Relaxed structures: InGaNSb

Films of InGaNSb with (11-20) faces were cut to different thicknesses. Each has the bulk's composition, and bare surfaces. Indices refer to the conventional cell of the ordered crystal (P3m1). The in-plane lattice was held at the bulk's, and all atoms relaxed.

The (11-20) surface of InGaNSb (P3m1), 7.7 Å film, relaxed in PBEsol (VASP):
16
Lattice="6.5875 0 0 0 6.7119 0 0 0 18.8055" pbc="T T F"
Sb 3.998 5.757 5.734
Ga 2.893 3.734 6.921
In 6.458 5.304 7.046
N 1.064 3.573 7.131
Ga 2.925 6.539 8.087
N 0.982 6.659 8.36
In 0.472 2.108 8.541
Sb 4.133 2.123 8.567
Sb 4.133 5.479 10.239
In 0.472 5.464 10.265
N 0.982 3.303 10.446
Ga 2.925 3.183 10.718
N 1.064 0.217 11.675
In 6.458 1.948 11.759
Ga 2.893 0.378 11.885
Sb 3.998 2.401 13.071
